Relaxed structures: Y2Sc2InN5

The Y and In atoms of Y2Sc2InN5 were arranged in different patterns on the sites that they share. All patterns used one cell of 20 atoms with 6 of these sites, and the atoms and the lattice relaxed.

Y2Sc2InN5 (Imm2), relaxed in r2SCAN (VASP):
{"group": "Imm2", "cell": {"a": 3.32, "b": 4.734, "c": 16.556}, "sites": [["In", "2a", 0, 0, 0.8035], ["N", "2b", 0, 0.5, 0.2011], ["N", "2b", 0, 0.5, 0.4043], ["N", "2b", 0, 0.5, 0.5948], ["N", "2b", 0, 0.5, 0.8064], ["N", "2b", 0, 0.5, 0.9935], ["Sc", "2a", 0, 0, 0.4009], ["Sc", "2a", 0, 0, 0.9957], ["Y", "2a", 0, 0, 0.2032], ["Y", "2a", 0, 0, 0.5966]]}

Y2Sc2InN5 (Imm2), relaxed in PBEsol (VASP):
{"group": "Imm2", "cell": {"a": 3.299, "b": 4.7, "c": 16.432}, "sites": [["In", "2a", 0, 0, 0.8035], ["N", "2b", 0, 0.5, 0.2001], ["N", "2b", 0, 0.5, 0.405], ["N", "2b", 0, 0.5, 0.595], ["N", "2b", 0, 0.5, 0.8065], ["N", "2b", 0, 0.5, 0.9933], ["Sc", "2a", 0, 0, 0.4011], ["Sc", "2a", 0, 0, 0.9958], ["Y", "2a", 0, 0, 0.2032], ["Y", "2a", 0, 0, 0.5966]]}

Y2Sc2InN5 (Imm2), relaxed in AM05 (Quantum ESPRESSO):
{"group": "Imm2", "cell": {"a": 3.3, "b": 4.706, "c": 16.445}, "sites": [["In", "2a", 0, 0, 0.8036], ["N", "2b", 0, 0.5, 0.2003], ["N", "2b", 0, 0.5, 0.4052], ["N", "2b", 0, 0.5, 0.5947], ["N", "2b", 0, 0.5, 0.8068], ["N", "2b", 0, 0.5, 0.993], ["Sc", "2a", 0, 0, 0.4011], ["Sc", "2a", 0, 0, 0.9957], ["Y", "2a", 0, 0, 0.2032], ["Y", "2a", 0, 0, 0.5965]]}

Y2Sc2InN5 (Immm), relaxed in AM05 (Quantum ESPRESSO):
{"group": "Immm", "cell": {"a": 3.307, "b": 4.679, "c": 16.546}, "sites": [["In", "2a", 0, 0, 0], ["N", "2d", 0, 0.5, 0], ["N", "4j", 0, 0.5, 0.2058], ["N", "4j", 0, 0.5, 0.3932], ["Sc", "4i", 0, 0, 0.2023], ["Y", "4i", 0, 0, 0.3978]]}

Y2Sc2InN5 (C2), relaxed in PBEsol (VASP):
{"group": "C2", "cell": {"a": 5.681, "b": 16.623, "c": 5.72, "beta": 109.45}, "sites": [["In", "2a", 0, 0.1975, 0], ["In", "2b", 0, 0.3033, 0.5], ["N", "4c", 0.2471, 0.5911, 0.7468], ["N", "4c", 0.2484, 0.905, 0.2479], ["N", "4c", 0.2487, 0.6984, 0.2483], ["N", "4c", 0.2497, 0.9922, 0.7498], ["N", "4c", 0.25, 0.3046, 0.2515], ["Sc", "2a", 0, 0.3997, 0], ["Sc", "2a", 0, 0.9959, 0], ["Sc", "2b", 0, 0.4948, 0.5], ["Sc", "2b", 0, 0.9012, 0.5], ["Y", "2a", 0, 0.5949, 0], ["Y", "2a", 0, 0.8023, 0], ["Y", "2b", 0, 0.096, 0.5], ["Y", "2b", 0, 0.7, 0.5]]}

Y2Sc2InN5 (C2), relaxed in AM05 (Quantum ESPRESSO):
{"group": "C2", "cell": {"a": 5.685, "b": 16.642, "c": 5.724, "beta": 109.44}, "sites": [["In", "2a", 0, 0.1975, 0], ["In", "2b", 0, 0.3035, 0.5], ["N", "4c", 0.2471, 0.5908, 0.7468], ["N", "4c", 0.2484, 0.9053, 0.248], ["N", "4c", 0.2489, 0.6985, 0.2481], ["N", "4c", 0.2496, 0.9919, 0.7498], ["N", "4c", 0.2497, 0.3049, 0.2517], ["Sc", "2a", 0, 0.3998, 0], ["Sc", "2a", 0, 0.9958, 0], ["Sc", "2b", 0, 0.4947, 0.5], ["Sc", "2b", 0, 0.9013, 0.5], ["Y", "2a", 0, 0.5948, 0], ["Y", "2a", 0, 0.8024, 0], ["Y", "2b", 0, 0.0959, 0.5], ["Y", "2b", 0, 0.7, 0.5]]}

Y2Sc2InN5 (C2/m), relaxed in r2SCAN (VASP):
{"group": "C2/m", "cell": {"a": 5.76, "b": 16.69, "c": 5.755, "beta": 109.95}, "sites": [["In", "4h", 0, 0.3965, 0.5], ["N", "4i", 0.2496, 0, 0.25], ["N", "8j", 0.2485, 0.2069, 0.25], ["N", "8j", 0.2498, 0.1057, 0.7518], ["Sc", "4g", 0, 0.2981, 0], ["Sc", "4h", 0, 0.204, 0.5], ["Y", "2b", 0, 0.5, 0], ["Y", "2c", 0, 0, 0.5], ["Y", "4g", 0, 0.1044, 0]]}

Y2Sc2InN5 (C2/m), relaxed in PBEsol (VASP):
{"group": "C2/m", "cell": {"a": 5.72, "b": 16.576, "c": 5.716, "beta": 110.02}, "sites": [["In", "4h", 0, 0.3963, 0.5], ["N", "4i", 0.2485, 0, 0.2489], ["N", "8j", 0.2472, 0.2074, 0.2495], ["N", "8j", 0.2488, 0.1056, 0.7527], ["Sc", "4g", 0, 0.298, 0], ["Sc", "4h", 0, 0.204, 0.5], ["Y", "2b", 0, 0.5, 0], ["Y", "2c", 0, 0, 0.5], ["Y", "4g", 0, 0.1043, 0]]}

Y2Sc2InN5 (C2/m), relaxed in AM05 (Quantum ESPRESSO):
{"group": "C2/m", "cell": {"a": 5.724, "b": 16.59, "c": 5.72, "beta": 110.04}, "sites": [["In", "4h", 0, 0.3961, 0.5], ["N", "4i", 0.2487, 0, 0.2491], ["N", "8j", 0.2472, 0.2077, 0.2496], ["N", "8j", 0.2489, 0.1059, 0.7526], ["Sc", "4g", 0, 0.2979, 0], ["Sc", "4h", 0, 0.2041, 0.5], ["Y", "2b", 0, 0.5, 0], ["Y", "2c", 0, 0, 0.5], ["Y", "4g", 0, 0.1044, 0]]}
